Crystal record: RbMn3Cr2S8 (C2/m)

This crystal was modelled from RbCr5S8 (C2/m) by replacing 60% of the Cr by Mn in an ordered pattern.

VASP relaxed the cell in PBEsol, with PBE PAW potentials (S, Cr_pv, Mn_pv, Rb_sv), a 500 eV cutoff, Gaussian smearing of 0.1 eV. That geometry also served for the hybrid HSE06 (VASP). A copy was also relaxed with the machine-learned potential SevenNet-l3i5.

Computing times, on virtual CPUs of a shared Intel Xeon server
Method | k-points | One run
PBEsol (VASP) | 8×4×8 | 4.9 min on 16 CPUs
r2SCAN (VASP) | 8×4×8 | 7.9 min on 16 CPUs
HSE06 (VASP) | 5×2×5 | 4 h on 16 CPUs
SevenNet-l3i5 | n/a | 1.1 s on 1 CPU
One run is the wall time to compute the 14-atom cell from scratch, at fixed geometry with those k-points, plus any analysis of its bands, orbitals and charges, which differs between methods.

The formation energy's elemental references include antiferromagnetic fcc Mn and the S8 molecule. The spins were started parallel, and another order may lie lower. A review of the runs doubts the spin moment per atom and band gap from HSE06 (VASP), as the run may have ended in a false, metastable or unconverged electronic or spin state.

Method | Formation energy (eV/atom) | Spin moment per atom (μB) | Volume per atom (Å³) | Bulk modulus (GPa)
PBEsol | −0.757 | 0.91 | 16.76 | n/a
HSE06 | n/a | 1.00 | n/a | n/a
SevenNet-l3i5 | −0.739 | n/a | 18.55 | 15

It has no band gap in PBEsol, and the states at the Fermi level are mainly Mn d and Cr d. PBEsol+DMFT in the program w2dynamics has no result, as its moments came out too far above those with which the cell was relaxed.

At 0 K, SevenNet-l3i5 finds no imaginary vibration in a supercell of 56 atoms. Its PBEsol energy of mixing from RbCr5S8 and RbMn5S8 in the C2/m structure is +9 meV/atom.

Monoclinic, C2/m (No. 12), with a = 17.438 Å, b = 3.355 Å, c = 8.298 Å, β = 104.9°
S 4i (0.0759, 0, 0.662), 4i (0.2588, 0, 0.334), 4i (0.3302, 0, 0.007), 4i (0.5865, 0, 0.329)
Mn 2d (0, 1/2, 1/2), 4i (0.7946, 0, 0.159)
Cr 4i (0.1597, 0, 0.484)
Rb 2a (0, 0, 0)